Relaxed structures: Ru3Co3Ni2Al4

Films of Ru3Co3Ni2Al4 with (100) faces were cut to different thicknesses. Each has the bulk's composition, and bare surfaces. Indices refer to the conventional cell of the ordered crystal (P2/m). On the tetragonal axes of the simpler crystal in which Al and Ni aren't told apart, (100) is of the type {102}. The in-plane lattice was held at the bulk's, and all atoms relaxed.

Ru3Co3Ni2Al4 (P2/m), spin-polarized, relaxed in r2SCAN (doubtful):
{"group": "P2/m", "cell": {"a": 6.426, "b": 2.911, "c": 8.147, "beta": 107.54}, "sites": [["Al", "2m", 0.1627, 0, 0.9197], ["Al", "2m", 0.1739, 0, 0.4118], ["Co", "1h", 0.5, 0.5, 0.5], ["Co", "2n", 0.1709, 0.5, 0.1662], ["Ni", "2m", 0.4883, 0, 0.2564], ["Ru", "1e", 0.5, 0.5, 0], ["Ru", "2n", 0.1756, 0.5, 0.6679]]}

The (100) surface of Ru3Co3Ni2Al4 (P2/m), 6.1 Å film, spin-polarized, relaxed in PBEsol:
12
Lattice="2.9061 0 0 0 8.0903 0 0 0 17.1073" pbc="T T F"
Al 0 7.157 6.433
Al 0 3.009 6.533
Co 1.453 1.05 6.583
Ru 1.453 5.074 6.67
Ni 0 1.117 8.442
Co 1.453 3.087 8.554
Ru 1.453 7.132 8.554
Ni 0 5.057 8.665
Ru 1.453 1.101 10.437
Co 1.453 5.125 10.525
Al 0 3.165 10.574
Al 0 7.107 10.674

The (100) surface of Ru3Co3Ni2Al4 (P2/m), 6.1 Å film, spin-polarized, relaxed in r2SCAN (doubtful):
12
Lattice="2.911 0 0 0 8.1469 0 0 0 17.1073" pbc="T T F"
Co 1.456 1.089 6.451
Al 0 3.122 6.52
Al 0 7.184 6.459
Ru 1.456 5.139 6.699
Ni 0 1.157 8.359
Co 1.456 3.109 8.554
Ru 1.456 7.182 8.554
Ni 0 5.06 8.748
Ru 1.456 1.078 10.408
Al 0 3.096 10.587
Al 0 7.18 10.648
Co 1.456 5.128 10.656

The (100) surface of Ru3Co3Ni2Al4 (P2/m), 12.1 Å film, spin-polarized, relaxed in PBEsol:
24
Lattice="2.9061 0 0 0 8.0903 0 0 0 23.1804" pbc="T T F"
Al 0 7.169 6.362
Al 0 3.007 6.502
Co 1.453 1.06 6.678
Ru 1.453 5.076 6.67
Ni 0 1.121 8.538
Co 1.453 3.094 8.496
Ru 1.453 7.133 8.485
Ni 0 5.067 8.656
Al 0 3.201 10.457
Al 0 7.133 10.547
Ru 1.453 1.118 10.564
Co 1.453 5.173 10.61
Ru 1.453 3.14 12.617
Al 0 5.216 12.634
Co 1.453 7.175 12.571
Al 0 1.058 12.723
Ni 0 7.281 14.524
Ni 0 3.137 14.642
Co 1.453 1.165 14.685
Ru 1.453 5.215 14.695
Co 1.453 3.198 16.502
Ru 1.453 7.273 16.51
Al 0 1.251 16.678
Al 0 5.179 16.818

The (100) surface of Ru3Co3Ni2Al4 (P2/m), 12.1 Å film, spin-polarized, relaxed in r2SCAN (doubtful):
24
Lattice="2.911 0 0 0 8.1469 0 0 0 23.1804" pbc="T T F"
Al 0 7.205 6.414
Al 0 3.1 6.453
Co 1.456 1.107 6.602
Ru 1.456 5.128 6.573
Ni 0 1.168 8.457
Co 1.456 3.136 8.497
Ru 1.456 7.177 8.503
Ni 0 5.089 8.617
Ru 1.456 1.097 10.531
Al 0 3.186 10.514
Co 1.456 5.189 10.571
Al 0 7.173 10.569
Ru 1.456 3.191 12.65
Al 0 5.262 12.612
Co 1.456 7.246 12.609
Al 0 1.102 12.666
Ni 0 7.346 14.563
Co 1.456 1.152 14.684
Ni 0 3.12 14.723
Ru 1.456 5.258 14.677
Co 1.456 3.182 16.578
Ru 1.456 7.307 16.607
Al 0 1.188 16.727
Al 0 5.23 16.766

The (100) surface of Ru3Co3Ni2Al4 (P2/m), 18.2 Å film, spin-polarized, relaxed in PBEsol:
36
Lattice="2.9061 0 0 0 8.0903 0 0 0 29.2535" pbc="T T F"
Al 0 7.168 6.378
Al 0 3.009 6.517
Co 1.453 1.06 6.669
Ru 1.453 5.076 6.658
Ni 0 1.121 8.527
Co 1.453 3.096 8.512
Ru 1.453 7.13 8.501
Ni 0 5.066 8.64
Ru 1.453 1.127 10.55
Al 0 3.205 10.48
Co 1.453 5.181 10.587
Al 0 7.145 10.568
Al 0 5.206 12.582
Co 1.453 7.171 12.615
Al 0 1.046 12.69
Ru 1.453 3.128 12.657
Co 1.453 1.171 14.627
Ru 1.453 5.216 14.627
Ni 0 7.286 14.579
Ni 0 3.147 14.675
Al 0 1.296 16.564
Co 1.453 3.262 16.638
Ru 1.453 7.305 16.596
Al 0 5.227 16.672
Ru 1.453 1.215 18.704
Al 0 3.288 18.685
Co 1.453 5.252 18.666
Al 0 7.228 18.774
Ni 0 5.366 20.614
Ni 0 1.222 20.726
Co 1.453 7.337 20.742
Ru 1.453 3.302 20.752
Co 1.453 1.282 22.584
Ru 1.453 5.357 22.596
Al 0 7.424 22.736
Al 0 3.265 22.876

The (100) surface of Ru3Co3Ni2Al4 (P2/m), 18.2 Å film, spin-polarized, relaxed in r2SCAN (doubtful):
36
Lattice="2.911 0 0 0 8.1469 0 0 0 29.2535" pbc="T T F"
Al 0 3.103 6.428
Al 0 7.206 6.387
Ru 1.456 5.13 6.541
Co 1.456 1.108 6.57
Ni 0 1.166 8.423
Co 1.456 3.136 8.471
Ru 1.456 7.177 8.477
Ni 0 5.088 8.585
Ru 1.456 1.095 10.498
Al 0 3.183 10.488
Co 1.456 5.183 10.537
Al 0 7.171 10.545
Al 0 1.092 12.624
Ru 1.456 3.173 12.64
Al 0 5.248 12.564
Co 1.456 7.24 12.602
Ni 0 7.367 14.549
Co 1.456 1.179 14.627
Ru 1.456 5.253 14.627
Ni 0 3.138 14.704
Al 0 1.267 16.63
Ru 1.456 7.332 16.613
Co 1.456 3.266 16.651
Al 0 5.257 16.69
Al 0 3.335 18.708
Co 1.456 5.323 18.716
Ru 1.456 1.264 18.756
Al 0 7.323 18.765
Ni 0 5.418 20.669
Ni 0 1.193 20.83
Ru 1.456 3.329 20.777
Co 1.456 7.37 20.783
Co 1.456 1.251 22.683
Ru 1.456 5.376 22.712
Al 0 7.403 22.826
Al 0 3.3 22.866
